Relaxed structures: CuGe2P3

In CuGe2P3, every Cu atom was replaced by Li or Ag. Each began in the structure of CuGe2P3, and the atoms and the lattice relaxed within its symmetry.

CuGe2P3 (Imm2), relaxed in r2SCAN (our DFT code):
{"group": "Imm2", "cell": {"a": 3.784, "b": 11.306, "c": 5.366}, "sites": [["Cu", "2a", 0, 0, 0.002], ["Ge", "4d", 0, 0.3372, 0.017], ["P", "2b", 0, 0.5, 0.2744], ["P", "4d", 0, 0.1613, 0.2496]]}

CuGe2P3 (Imm2), relaxed in PBEsol (our DFT code):
{"group": "Imm2", "cell": {"a": 3.782, "b": 11.28, "c": 5.342}, "sites": [["Cu", "2a", 0, 0, 0.0006], ["Ge", "4d", 0, 0.3371, 0.017], ["P", "2b", 0, 0.5, 0.2779], ["P", "4d", 0, 0.1601, 0.2485]]}

CuGe2P3 (Imm2), relaxed in r2SCAN-L (VASP):
{"group": "Imm2", "cell": {"a": 3.794, "b": 11.342, "c": 5.388}, "sites": [["Cu", "2a", 0, 0, 0.9987], ["Ge", "4d", 0, 0.337, 0.9828], ["P", "2b", 0, 0.5, 0.7266], ["P", "4d", 0, 0.1614, 0.7498]]}

CuGe2P3 (Imm2), relaxed in HSE06 (our DFT code):
{"group": "Imm2", "cell": {"a": 3.783, "b": 11.328, "c": 5.388}, "sites": [["Cu", "2a", 0, 0, 0.0025], ["Ge", "4d", 0, 0.3371, 0.017], ["P", "2b", 0, 0.5, 0.2695], ["P", "4d", 0, 0.163, 0.2518]]}

CuGe2P3 (Imm2), relaxed in LDA (CP2K):
{"group": "Imm2", "cell": {"a": 3.746, "b": 11.179, "c": 5.301}, "sites": [["Cu", "2a", 0, 0, 0.0007], ["Ge", "4d", 0, 0.337, 0.0171], ["P", "2b", 0, 0.5, 0.2757], ["P", "4d", 0, 0.1607, 0.2494]]}

LiGe2P3 (Imm2), relaxed in PBEsol (our DFT code):
{"group": "Imm2", "cell": {"a": 3.764, "b": 11.493, "c": 5.591}, "sites": [["Ge", "4d", 0, 0.3358, 0.0192], ["Li", "2a", 0, 0, 0.0009], ["P", "2b", 0, 0.5, 0.2459], ["P", "4d", 0, 0.1695, 0.2621]]}

LiGe2P3 (Imm2), relaxed in HSE06 (our DFT code):
{"group": "Imm2", "cell": {"a": 3.773, "b": 11.519, "c": 5.601}, "sites": [["Ge", "4d", 0, 0.3359, 0.0187], ["Li", "2a", 0, 0, 0.0007], ["P", "2b", 0, 0.5, 0.2437], ["P", "4d", 0, 0.1707, 0.2638]]}

AgGe2P3 (Imm2), relaxed in PBEsol (our DFT code):
{"group": "Imm2", "cell": {"a": 3.832, "b": 11.556, "c": 5.598}, "sites": [["Ag", "2a", 0, 0, 0.0098], ["Ge", "4d", 0, 0.3348, 0.0155], ["P", "2b", 0, 0.5, 0.2425], ["P", "4d", 0, 0.1705, 0.2631]]}

AgGe2P3 (Imm2), relaxed in r2SCAN-L (VASP):
{"group": "Imm2", "cell": {"a": 3.828, "b": 11.642, "c": 5.688}, "sites": [["Ag", "2a", 0, 0, 0.987], ["Ge", "4d", 0, 0.3349, 0.9843], ["P", "2b", 0, 0.5, 0.766], ["P", "4d", 0, 0.1733, 0.7345]]}

AgGe2P3 (Imm2), relaxed in HSE06 (our DFT code):
{"group": "Imm2", "cell": {"a": 3.815, "b": 11.616, "c": 5.66}, "sites": [["Ag", "2a", 0, 0, 0.9855], ["Ge", "4d", 0, 0.3353, 0.9847], ["P", "2b", 0, 0.5, 0.7665], ["P", "4d", 0, 0.1738, 0.7346]]}

AgGe2P3 (Imm2), relaxed in LDA (CP2K):
{"group": "Imm2", "cell": {"a": 3.799, "b": 11.451, "c": 5.545}, "sites": [["Ag", "2a", 0, 0, 0.0097], ["Ge", "4d", 0, 0.3347, 0.0154], ["P", "2b", 0, 0.5, 0.2411], ["P", "4d", 0, 0.1711, 0.2639]]}
